Relaxed structures: Sn4SSe3

In Sn4SSe3 at 2 GPa, every Sn atom was replaced by Cd or Pb. Each began in the structure of Sn4SSe3, and the atoms and the lattice relaxed at 2 GPa within its symmetry.

Cd4SSe3 (Pmm2), at 2 GPa, relaxed in rev-vdW-DF2 (VASP):
{"group": "Pmm2", "cell": {"a": 3.953, "b": 11.188, "c": 3.953}, "sites": [["Cd", "1a", 0, 0, 0.75], ["Cd", "1b", 0, 0.5, 0.7502], ["Cd", "2h", 0.5, 0.2425, 0.2499], ["S", "1c", 0.5, 0, 0.25], ["Se", "1d", 0.5, 0.5, 0.2502], ["Se", "2g", 0, 0.2474, 0.7499]]}

Pb4SSe3 (Pm), at 2 GPa, relaxed in rev-vdW-DF2 (VASP):
{"group": "Pm", "cell": {"a": 4.23, "b": 4.353, "c": 11.766, "beta": 90.6}, "sites": [["Pb", "1a", 0.6184, 0, 0.3765], ["Pb", "1a", 0.9104, 0, 0.8775], ["Pb", "1b", 0.0838, 0.5, 0.1308], ["Pb", "1b", 0.4, 0.5, 0.6212], ["S", "1b", 0.0643, 0.5, 0.3632], ["Se", "1a", 0.5615, 0, 0.1334], ["Se", "1a", 0.9282, 0, 0.6333], ["Se", "1b", 0.4335, 0.5, 0.8641]]}
